Relaxed structures: CsBr

Hydrostatic pressure was applied to CsBr. The atoms and the lattice relaxed at each pressure.

CsBr (Pm-3m), relaxed in SCAN (GPAW):
{"group": "Pm-3m", "cell": {"a": 4.302}, "sites": [["Br", "1b", 0.5, 0.5, 0.5], ["Cs", "1a", 0, 0, 0]]}

CsBr (Pm-3m), relaxed in PBEsol+D3 (SIESTA):
{"group": "Pm-3m", "cell": {"a": 4.215}, "sites": [["Br", "1b", 0.5, 0.5, 0.5], ["Cs", "1a", 0, 0, 0]]}

CsBr (Pm-3m), at 1 GPa, relaxed in r2SCAN (VASP):
{"group": "Pm-3m", "cell": {"a": 4.246}, "sites": [["Br", "1b", 0.5, 0.5, 0.5], ["Cs", "1a", 0, 0, 0]]}

CsBr (Pm-3m), at 1 GPa, relaxed in PBE+D3(BJ) (Quantum ESPRESSO):
{"group": "Pm-3m", "cell": {"a": 4.218}, "sites": [["Br", "1b", 0.5, 0.5, 0.5], ["Cs", "1a", 0, 0, 0]]}

CsBr (Pm-3m), at 1 GPa, relaxed in SCAN (GPAW):
{"group": "Pm-3m", "cell": {"a": 4.228}, "sites": [["Br", "1b", 0.5, 0.5, 0.5], ["Cs", "1a", 0, 0, 0]]}

CsBr (Pm-3m), at 1 GPa, relaxed in PBEsol+D3 (SIESTA):
{"group": "Pm-3m", "cell": {"a": 4.146}, "sites": [["Br", "1b", 0.5, 0.5, 0.5], ["Cs", "1a", 0, 0, 0]]}

CsBr (Pm-3m), at 2 GPa, relaxed in r2SCAN (VASP):
{"group": "Pm-3m", "cell": {"a": 4.185}, "sites": [["Br", "1b", 0.5, 0.5, 0.5], ["Cs", "1a", 0, 0, 0]]}

CsBr (Pm-3m), at 2 GPa, relaxed in PBE+D3(BJ) (Quantum ESPRESSO):
{"group": "Pm-3m", "cell": {"a": 4.154}, "sites": [["Br", "1b", 0.5, 0.5, 0.5], ["Cs", "1a", 0, 0, 0]]}

CsBr (Pm-3m), at 2 GPa, relaxed in SCAN (GPAW):
{"group": "Pm-3m", "cell": {"a": 4.17}, "sites": [["Br", "1b", 0.5, 0.5, 0.5], ["Cs", "1a", 0, 0, 0]]}

CsBr (Pm-3m), at 2 GPa, relaxed in PBEsol+D3 (SIESTA):
{"group": "Pm-3m", "cell": {"a": 4.09}, "sites": [["Br", "1b", 0.5, 0.5, 0.5], ["Cs", "1a", 0, 0, 0]]}

CsBr (Pm-3m), at 3 GPa, relaxed in PBE+D3(BJ) (Quantum ESPRESSO):
{"group": "Pm-3m", "cell": {"a": 4.101}, "sites": [["Br", "1b", 0.5, 0.5, 0.5], ["Cs", "1a", 0, 0, 0]]}

CsBr (Pm-3m), at 3 GPa, relaxed in SCAN (GPAW):
{"group": "Pm-3m", "cell": {"a": 4.122}, "sites": [["Br", "1b", 0.5, 0.5, 0.5], ["Cs", "1a", 0, 0, 0]]}

CsBr (Pm-3m), at 3 GPa, relaxed in PBEsol+D3 (SIESTA):
{"group": "Pm-3m", "cell": {"a": 4.044}, "sites": [["Br", "1b", 0.5, 0.5, 0.5], ["Cs", "1a", 0, 0, 0]]}

CsBr (Pm-3m), at 4 GPa, relaxed in r2SCAN (VASP):
{"group": "Pm-3m", "cell": {"a": 4.091}, "sites": [["Br", "1b", 0.5, 0.5, 0.5], ["Cs", "1a", 0, 0, 0]]}

CsBr (Pm-3m), at 4 GPa, relaxed in PBE+D3(BJ) (Quantum ESPRESSO):
{"group": "Pm-3m", "cell": {"a": 4.057}, "sites": [["Br", "1b", 0.5, 0.5, 0.5], ["Cs", "1a", 0, 0, 0]]}

CsBr (Pm-3m), at 4 GPa, relaxed in SCAN (GPAW):
{"group": "Pm-3m", "cell": {"a": 4.081}, "sites": [["Br", "1b", 0.5, 0.5, 0.5], ["Cs", "1a", 0, 0, 0]]}

CsBr (Pm-3m), at 4 GPa, relaxed in PBEsol+D3 (SIESTA):
{"group": "Pm-3m", "cell": {"a": 4.006}, "sites": [["Br", "1b", 0.5, 0.5, 0.5], ["Cs", "1a", 0, 0, 0]]}
